Relaxed structures: BiInSb2Te6

In BiInSb2Te6, one Te atom in 18 (site 3 of 6) was replaced by Br or I. All runs used one cell of 30 atoms, in which the atoms and the lattice relaxed.

BiInSb2Te6 (Cm), relaxed in r2SCAN+D3(BJ):
{"group": "Cm", "cell": {"a": 7.457, "b": 4.305, "c": 20.688, "beta": 96.91}, "sites": [["Bi", "2a", 0.3008, 0.5, 0.4026], ["In", "2a", 0.1982, 0.5, 0.095], ["Sb", "2a", 0.2, 0, 0.5998], ["Sb", "2a", 0.3019, 0, 0.9059], ["Te", "2a", 0.0007, 0, 0.0016], ["Te", "2a", 0.0017, 0.5, 0.5049], ["Te", "2a", 0.1057, 0, 0.3173], ["Te", "2a", 0.1083, 0.5, 0.8248], ["Te", "2a", 0.3887, 0, 0.1666], ["Te", "2a", 0.394, 0.5, 0.6816]]}

BiInSb2Te6 (Cm), relaxed in rVV10:
{"group": "Cm", "cell": {"a": 7.646, "b": 4.413, "c": 20.461, "beta": 97.17}, "sites": [["Bi", "2a", 0.2996, 0.5, 0.3992], ["In", "2a", 0.1993, 0.5, 0.0988], ["Sb", "2a", 0.2007, 0, 0.6019], ["Sb", "2a", 0.301, 0, 0.9035], ["Te", "2a", 0.0011, 0, 0.002], ["Te", "2a", 0.0014, 0.5, 0.5039], ["Te", "2a", 0.1038, 0, 0.3117], ["Te", "2a", 0.1068, 0.5, 0.8199], ["Te", "2a", 0.3908, 0, 0.1729], ["Te", "2a", 0.3956, 0.5, 0.6862]]}

Br substituting for Te (site 3 of 6) in BiInSb2Te6 (Cm), 1 in 18, relaxed in r2SCAN+D3(BJ):
30
Lattice="-0.0039 7.4803 -0.0012 6.4723 3.7368 -0.0024 -2.1524 -1.2427 -20.3154" pbc="T T T"
In -0.009 0.007 -18.37
In 2.158 3.727 -18.371
In 4.322 7.484 -18.372
Te 0.008 4.993 -16.908
Te 4.307 4.991 -16.907
Te 2.156 8.718 -16.907
Te -0.004 2.493 -13.926
Te 4.309 9.97 -13.928
Br 2.153 6.232 -13.747
Bi -0.118 0.067 -12.114
Bi 2.155 3.603 -12.115
Bi 4.428 7.545 -12.114
Te 2.159 1.271 -10.128
Te -0.022 4.975 -10.129
Te 4.336 4.973 -10.13
Sb 0.001 2.495 -8.13
Sb 4.317 2.492 -8.131
Sb 2.158 6.234 -7.96
Te -0.007 0.01 -6.417
Te 2.161 3.728 -6.418
Te 4.328 7.487 -6.419
Te 0.006 4.992 -3.615
Te 4.314 4.991 -3.616
Te 2.159 8.723 -3.616
Sb -0.004 2.497 -1.931
Sb 2.16 6.236 -1.927
Sb 4.313 9.968 -1.933
Te 0.004 0.006 -0.007
Te 2.164 3.739 -0.008
Te 4.322 7.484 -0.014

Br substituting for Te (site 3 of 6) in BiInSb2Te6 (Cm), 1 in 18, relaxed in rVV10:
30
Lattice="-0.0013 7.6538 -0.002 6.6264 3.8257 -0.0039 -2.2 -1.2702 -20.2384" pbc="T T T"
In -0.01 0.01 -18.224
In 2.213 3.813 -18.226
In 4.443 7.668 -18.227
Te 0.022 5.116 -16.723
Te 4.41 5.114 -16.732
Te 2.215 8.916 -16.732
Te 0 2.551 -13.975
Te 4.418 2.551 -13.977
Br 2.21 6.379 -13.775
Bi -0.115 0.068 -12.127
Bi 2.21 3.693 -12.129
Bi 4.534 7.721 -12.131
Te 2.212 1.31 -10.121
Te -0.027 5.088 -10.12
Te 4.449 5.087 -10.123
Sb 0.001 2.553 -8.066
Sb 4.419 10.205 -8.07
Sb 2.212 6.38 -7.899
Te 0.001 0.005 -6.323
Te 2.213 3.824 -6.325
Te 4.426 7.658 -6.324
Te 2.214 1.278 -3.681
Te 0.001 5.104 -3.68
Te 4.422 5.105 -3.682
Sb -0.005 2.558 -1.957
Sb 2.218 6.384 -1.954
Sb 4.419 10.197 -1.961
Te 2.214 3.832 -0.009
Te 0.006 7.656 -0.009
Te 4.421 7.656 -0.023

I substituting for Te (site 3 of 6) in BiInSb2Te6 (Cm), 1 in 18, relaxed in r2SCAN+D3(BJ):
30
Lattice="-0.0031 7.4931 -0.0013 6.4846 3.7439 -0.0027 -2.1558 -1.2446 -20.4317" pbc="T T T"
In 2.164 3.754 -18.523
In 0.006 7.492 -18.523
In 4.315 7.488 -18.522
Te 2.165 1.263 -17.059
Te -0.009 4.991 -17.062
Te 4.337 4.989 -17.06
I 2.158 6.243 -13.989
Te -0.003 2.497 -13.939
Te 4.322 2.495 -13.94
Bi -0.134 0.077 -12.117
Bi 2.16 3.592 -12.119
Bi 4.454 7.568 -12.119
Te 2.163 1.253 -10.134
Te -0.003 4.995 -10.134
Te 4.327 4.993 -10.135
Sb 0.002 2.499 -8.14
Sb 4.326 2.498 -8.142
Sb 2.162 6.245 -7.986
Te -0.008 0.01 -6.438
Te 2.165 3.734 -6.439
Te 4.338 7.501 -6.44
Te 0.006 5 -3.639
Te 4.323 4.998 -3.64
Te 2.163 8.74 -3.64
Sb 0.005 2.496 -1.96
Sb 4.325 2.502 -1.961
Sb 2.157 6.242 -1.955
Te 0.004 0.005 -0.044
Te 2.167 3.747 -0.045
Te 4.33 7.496 -0.035

I substituting for Te (site 3 of 6) in BiInSb2Te6 (Cm), 1 in 18, relaxed in rVV10:
30
Lattice="-0.0016 7.6647 -0.002 6.6354 3.8309 -0.004 -2.2027 -1.2717 -20.3623" pbc="T T T"
In 2.215 3.846 -18.384
In 0.013 7.661 -18.384
In 4.42 7.662 -18.385
Te 2.218 1.299 -16.887
Te -0.01 5.104 -16.884
Te 4.445 5.103 -16.889
Te 0 2.555 -14.003
Te 4.425 2.555 -14.005
I 2.213 6.388 -14.01
Bi -0.137 0.082 -12.139
Bi 2.214 3.672 -12.141
Bi 4.564 7.746 -12.144
Te 2.216 1.285 -10.13
Te -0.002 5.11 -10.13
Te 4.432 5.109 -10.132
Sb 0.003 2.557 -8.082
Sb 4.427 2.556 -8.084
Sb 2.214 6.388 -7.926
Te -0.002 0.008 -6.346
Te 2.217 3.826 -6.348
Te 4.436 7.672 -6.349
Te 2.216 1.28 -3.704
Te 0.002 5.111 -3.704
Te 4.428 5.111 -3.706
Sb 0.008 2.553 -1.984
Sb 4.426 2.562 -1.986
Sb 2.207 6.385 -1.982
Te 2.217 3.837 -0.046
Te 0.006 7.667 -0.046
Te 4.427 7.667 -0.038
